Nb4Co4Ga2SbAs (I-4)

Nb4Co4Ga2SbAs was built from Nb2Co2GaSb (I-42d) by replacing 50% of the Sb by As in an ordered pattern.

Method
VASP relaxed the cell in HSE06, with PBE PAW potentials (Co, Ga_d, As, Nb_sv, Sb_GW), a 450 eV cutoff, Gaussian smearing of 0.02 eV, 25% exact exchange screened at 0.2 1/Å, and energies, forces and stresses corrected to twice the k-points along each axis by r2SCAN's change. A copy was also relaxed with r2SCAN (VASP) and the machine-learned potential MACE-MPA-0.

Computing times, on virtual CPUs of a shared AMD EPYC server
Method | k-points | One run
HSE06 (VASP) | 3×3×3 | 33 min on 16 CPUs
r2SCAN (VASP) | 6×6×6 | 4 min on 16 CPUs
MACE-MPA-0 | n/a | under 1 s on 1 CPU
One run is the wall time to compute the 12-atom cell from scratch, at fixed geometry with those k-points, plus any analysis of its bands, orbitals and charges, which differs between methods. Semilocal runs correct the energies, forces and stresses of HSE06 (VASP) for a coarse k-mesh, and a single run's time leaves them out.

The properties listed below are for a state with no moment on Co. Spin-orbit coupling is left out of the properties listed below, though the crystal holds Sb. The HSE06 k-mesh is coarse, which can put its gap about 0.05 eV off.

Structure
The crystal is tetragonal, I-4 (No. 82), with a = 5.706 Å, c = 11.414 Å. Its sites are Co 8g (0.257, 0.244, 0.3726); Ga 2c (0, 1/2, 1/4), 2a (0, 0, 0); Nb 4f (0, 1/2, 0.0034), 4e (0, 0, 0.2434); As 2d (1/2, 0, 1/4); Sb 2b (0, 0, 1/2).

Stability
At 0 K, MACE-MPA-0 finds no imaginary vibration at the zone centre. Its HSE06 energy of mixing from Nb2Co2GaSb and Nb2Co2GaAs in the I-42d structure is +10 meV/atom.

Properties
Property | HSE06 | r2SCAN | MACE-MPA-0
Band gap (eV) | 1.16 | 0.93 | n/a
Formation energy (eV/atom) | −0.369 | −0.458 | −0.323
Volume per atom (Å³) | 15.48 | 15.76 | 16.25
Bulk modulus (GPa) | n/a | n/a | 177

In HSE06 the gap is direct. GAM typically makes a semiconductor's gap 0.7 eV too narrow. GAM in the program VASP disagrees on the band gap, giving 0.61 eV.